Monoclinic Hf2SnPtSe8 from first principles

The starting structure is that of PtSe2 (P-3m1), with 1/2 of the Pt replaced by Hf and 1/4 of the Pt replaced by Sn in one ordered arrangement.

The geometry is from r2SCAN+D3(BJ) (our DFT code, 500 eV cutoff) under symmetry constraints. Single-point runs followed with vdW-DF-cx (VASP). Values from the hybrid HSE06+D3(BJ) (our DFT code) and rVV10 (our DFT code) follow a separate relaxation.

Computing times, on virtual CPUs of a shared AMD EPYC server
Method | k-points | One run
r2SCAN+D3(BJ) (our DFT code) | 5×8×3 | 1.7 min on 2 CPUs
rVV10 (our DFT code) | 5×8×3 | 94 s on 1 CPU
vdW-DF-cx (VASP) | 5×8×3 | not given
SCAN+rVV10 (VASP) | 5×8×3 | not given
r2SCAN+rVV10 (our DFT code) | 5×8×3 | 63 s on 2 CPUs
HSE06+D3(BJ) (our DFT code) | 5×8×3 | 63 s on 8 CPUs
One run is the wall time to compute the 12-atom cell from scratch, at fixed geometry with those k-points, plus any analysis of its bands, orbitals and charges, which differs between methods.

HSE06+D3(BJ) (our DFT code): In tests on layered crystals, this functional made a layer's own lattice about 1% too small, and put the layers about 3% too close. HSE06+D3(BJ) tends to make a metal's bands too wide and its moments too large, so a GGA is often nearer to measurement. The density of states is a broadened average over interpolated bands, and can be 20% or more from the value at the Fermi level itself.

The crystal is monoclinic (P2/m). Its primitive cell in extended XYZ format, in Å:
12
Lattice="6.4649 0 -0.0201 0 -3.755 0 0.1266 0 -12.2487" pbc="T T T"
Se 1.013 -1.877 -4.698
Se 2.148 0 -1.613
Se 1.16 -1.877 -10.675
Se 2.134 0 -7.64
Se 4.458 0 -4.629
Se 5.431 -1.877 -1.594
Se 4.443 0 -10.656
Se 5.578 -1.877 -7.571
Sn 3.232 -1.877 -0.01
Hf 0 0 0
Hf 3.296 -1.877 -6.134
Pt 0.063 0 -6.124

Property | r2SCAN+D3(BJ) | HSE06+D3(BJ) | rVV10 | vdW-DF-cx
Formation energy (eV/atom) | −0.913 | −0.905 | −0.729 | n/a
Volume per atom (Å³) | 24.78 | 23.27 | 25.36 | n/a
Bulk modulus (GPa) | n/a | n/a | 37 | n/a
Density of states within 0.4 eV of E_F (states/eV per atom) | 0.22 | 0.11 | 0.28 | 0.27
Shear modulus (GPa) | n/a | n/a | 17 | n/a
Highest phonon at Γ (cm⁻¹) | 246 | 260 | 219 | n/a

It has no band gap in r2SCAN+D3(BJ), and the states at the Fermi level are mainly Se p. It has none in HSE06+D3(BJ) either.

At 0 K, r2SCAN+D3(BJ) finds it unstable, with imaginary vibration at the zone centre (down to 57i cm⁻¹).